Relaxed structures: MoHf2C3

The amount of N in MoHf2C3 was varied, by putting it in place of one C atom (next to 1 Hf and 3 Mo) in cells of 36 and 12 atoms. In each cell the atoms and the lattice relaxed.

N substituting for C (next to 1 Hf and 3 Mo) in MoHf2C3 (P63mc), 5.56% N, relaxed in PBEsol (VASP):
{"group": "P31m", "cell": {"a": 6.141, "c": 15.732}, "sites": [["C", "1a", 0, 0, 0.2025], ["C", "2b", "1/3", "2/3", 0.2121], ["C", "2b", "1/3", "2/3", 0.5178], ["C", "3c", 0, 0.3262, 0.3809], ["C", "3c", 0, 0.3318, 0.8799], ["C", "3c", 0, 0.6626, 0.018], ["C", "3c", 0, 0.6637, 0.7098], ["Hf", "1a", 0, 0, 0.3369], ["Hf", "1a", 0, 0, 0.6703], ["Hf", "2b", "1/3", "2/3", 0.3496], ["Hf", "2b", "1/3", "2/3", 0.6638], ["Hf", "3c", 0, 0.6608, 0.164], ["Hf", "3c", 0, 0.6643, 0.8467], ["Mo", "3c", 0, 0.326, 0.5019], ["Mo", "3c", 0, 0.3287, 0.0014], ["N", "1a", 0, 0, 0.5342]]}

N substituting for C (next to 1 Hf and 3 Mo) in MoHf2C3 (P63mc), 16.7% N, relaxed in PBEsol (VASP):
12
Lattice="1.7668 0 3.0603 1.7668 0 -3.0603 0 15.7922 0" pbc="T T T"
C 1.767 0.28 -1.02
Hf 1.767 2.575 -1.02
C 1.767 11.187 -1.02
Hf 1.767 13.346 -1.02
Mo 0 0 0
C 0 6.034 0
Mo 0 7.937 0
C 0 13.88 0
C 1.767 3.304 1.02
Hf 1.767 5.431 1.02
N 1.767 8.354 1.02
Hf 1.767 10.52 1.02
